Relaxed structures: GaS

In strained GaS, one S atom in 32 was replaced by Cl or As. All runs used one cell of 64 atoms, in which the atoms and the lattice normal to the strained plane relaxed.

Cl substituting for S in GaS (R-3m), under +2.4% of biaxial strain in the (0001) plane, 1 in 32, relaxed in PBE+D3(BJ):
{"group": "R3m", "cell": {"a": 14.813, "c": 22.668}, "sites": [["Cl", "3a", 0, 0, 0.2621], ["Ga", "3a", 0, 0, 0.4468], ["Ga", "3a", 0, 0, 0.5548], ["Ga", "9b", 0.0004, 0.5002, 0.5543], ["Ga", "9b", 0.0011, 0.5005, 0.4462], ["Ga", "9b", 0.0835, 0.1669, 0.11], ["Ga", "9b", 0.0916, 0.1833, 0.2177], ["Ga", "9b", 0.1664, 0.0832, 0.7797], ["Ga", "9b", 0.1665, 0.0833, 0.8877], ["Ga", "18c", 0.0004, 0.2499, 0.4462], ["Ga", "18c", 0.0012, 0.2493, 0.5543], ["S", "3a", 0, 0, 0.734], ["S", "9b", 0.0832, 0.1664, 0.4006], ["S", "9b", 0.0834, 0.1667, 0.9334], ["S", "9b", 0.1666, 0.0833, 0.6003], ["S", "9b", 0.1668, 0.3336, 0.6004], ["S", "9b", 0.167, 0.0835, 0.0669], ["S", "9b", 0.1673, 0.3346, 0.0665], ["S", "18c", 0.0005, 0.2513, 0.2671], ["S", "18c", 0.0834, 0.4165, 0.4008]]}

As substituting for S in GaS (R-3m), under +2.4% of biaxial strain in the (0001) plane, 1 in 32, relaxed in PBE+D3(BJ):
{"group": "R3m", "cell": {"a": 14.813, "c": 22.555}, "sites": [["As", "3a", 0, 0, 0.2764], ["Ga", "3a", 0, 0, 0.4451], ["Ga", "3a", 0, 0, 0.5534], ["Ga", "9b", 0.0006, 0.5003, 0.446], ["Ga", "9b", 0.001, 0.5005, 0.5543], ["Ga", "9b", 0.0825, 0.165, 0.2237], ["Ga", "9b", 0.0842, 0.1683, 0.1146], ["Ga", "9b", 0.1663, 0.0831, 0.8874], ["Ga", "9b", 0.1666, 0.0833, 0.779], ["Ga", "18c", 0.0003, 0.2498, 0.4449], ["Ga", "18c", 0.0013, 0.2502, 0.5532], ["S", "3a", 0, 0, 0.7333], ["S", "9b", 0.0829, 0.1659, 0.9334], ["S", "9b", 0.0831, 0.1661, 0.3989], ["S", "9b", 0.1662, 0.0831, 0.0689], ["S", "9b", 0.1664, 0.0832, 0.5985], ["S", "9b", 0.1667, 0.3334, 0.5992], ["S", "9b", 0.167, 0.334, 0.0664], ["S", "18c", 0.0002, 0.2534, 0.2654], ["S", "18c", 0.0836, 0.4169, 0.3999]]}
